Computed properties of Pt5Se7Te3 (Cm)

The starting structure is that of PtSe2 (P-3m1), with 3/10 of the Se replaced by Te in one ordered arrangement.

r2SCAN+D3(BJ): meta-GGA DFT (our DFT code), gave the structure
rVV10: plane-wave DFT (our DFT code), relaxed for itself

Computing times, on virtual CPUs of a shared AMD EPYC server
Method | k-points | One run
r2SCAN+D3(BJ) (our DFT code) | 9×9×3 | 3.9 min on 2 CPUs
r2SCAN+D3(BJ) (VASP) | 9×9×3 | not given
rVV10 (our DFT code) | 9×9×3 | 3.6 min on 2 CPUs
mBEEF (VASP) | 9×9×3 | not given
r2SCAN (our DFT code) | 9×9×3 | 2.2 min on 2 CPUs
HSE06+D3(BJ) (our DFT code) | 5×5×1 | 2.5 min on 2 CPUs
One run is the wall time to compute the 15-atom cell from scratch, at fixed geometry with those k-points, plus any analysis of its bands, orbitals and charges, which differs between methods.

The density of states is a broadened average over interpolated bands, and can be 20% or more from the value at the Fermi level itself.

The crystal is monoclinic (Cm). Its primitive cell in extended XYZ format, in Å:
15
Lattice="-6.1076 -1.918 0.4124 -6.1076 1.918 0.4124 1.9161 0 -14.1174" pbc="T T T"
Se -0.361 0 -12.762
Se -3.695 0 -12.076
Se -8.043 0 -9.551
Se 0.867 0 -9.701
Se -3.438 0 -7.058
Se -11.178 0 -3.671
Se -6.702 0 -1.104
Te -9.964 0 -0.367
Te -6.671 0 -6.34
Te -2.205 0 -3.769
Pt 1.846 0 -14.043
Pt -5.862 0 -10.814
Pt -1.282 0 -8.407
Pt -8.978 0 -5.033
Pt -4.511 0 -2.468

Property | r2SCAN+D3(BJ) | rVV10
Formation energy (eV/atom) | −0.424 | −0.341
Volume per atom (Å³) | 21.85 | 23.12
Density of states within 0.4 eV of E_F (states/eV per atom) | 0.28 | 0.34

It has no band gap in r2SCAN+D3(BJ), and the states at the Fermi level are mainly Se p and Pt d.